Crystal record: ZrTa5 (Cmmm)

This crystal was derived from ZrNb5 (Cmmm) by replacing Nb by Ta.

Method
The geometry is from r2SCAN (our DFT code, 500 eV cutoff) under symmetry constraints. Values from PBEsol (our DFT code) follow a separate relaxation.

Computing times, on virtual CPUs of a shared AMD EPYC server
Method | k-points | One run
r2SCAN (our DFT code) | 9×9×8 | 85 s on 1 CPU
PBEsol (our DFT code) | 9×9×8 | 58 s on 1 CPU
SCAN (GPAW) | 9×9×8 | not given
HSE06 (our DFT code) | 7×7×7 | 57 s on 4 CPUs
One run is the wall time to compute the 6-atom cell from scratch, at fixed geometry with those k-points, plus any analysis of its bands, orbitals and charges, which differs between methods.

The plasma energy is the unscreened one, from the bands' slopes on the Fermi surface, which was sampled on a fine grid of its own, and not on the k-mesh. It is not the plasmon's energy, which is shifted by transitions between bands. Among metals that have been measured, Drude fits to optical data mostly come within 10% of such values for simple and noble metals. They are up to about 40% lower for transition metals and their compounds, and lower still for strongly correlated ones. The mean over directions is a root mean square. Spin-orbit coupling can matter with Ta: in tests on metals with 5d elements, it lowered the plasma energy by 5% typically and 17% at most. The resistivity is only the part that phonons cause in a perfect, ordered crystal, by the Boltzmann equation with harmonic phonons and no thermal expansion. In tests, half of 74 compounds measured 1.1 to 2 times r2SCAN's value, or 1.2 to 2.1 times PBEsol's, in part from their defects. A quarter measured more, carbides often several times as much, and a few about a third less than was computed. Spin-orbit coupling is left out, and can matter with Ta: in tests with Ta, W, Re, Ir and Pt, leaving it out put the resistivity 4 to 36% low. With a mean free path under about 3 nm a real metal's resistivity begins to saturate. That is left out, and may be why PBEsol puts titanium's and vanadium's about 25% high. Vanadium's is 60% high in r2SCAN, which makes its coupling too strong. The mean over directions is the inverse of the mean conductivity, and is near a polycrystal's value.

Structure
data_ZrTa5
_symmetry_space_group_name_H-M 'Cmmm'
_symmetry_Int_Tables_number 65
_cell_length_a 4.73
_cell_length_b 10.059
_cell_length_c 4.726
_cell_angle_alpha 90
_cell_angle_beta 90
_cell_angle_gamma 90
loop_
_atom_site_label
_atom_site_fract_x
_atom_site_fract_y
_atom_site_fract_z
Zr1 0 0 0
Ta1 0 0.5 0.5
Ta2 0 0.3283 0
Ta3 0 0.1747 0.5

Properties
Method | Formation energy (eV/atom) | Volume per atom (Å³) | Resistivity from phonons at 300 K (mean over directions), in μΩ cm | Drude plasma energy (mean over directions), in eV
r2SCAN | 0.090 | 18.74 | n/a | 6.11
PBEsol | 0.074 | 18.27 | 37.2 | 6.41

It has no band gap in r2SCAN, and the states at the Fermi level are mainly Ta d. It has none in HSE06 either.

Stability
At 0 K, r2SCAN finds no imaginary vibration in a supercell of 162 atoms, though the machine-learned potential SevenNet-0 finds almost no stiffness against one strain. In r2SCAN it is unstable against its elements.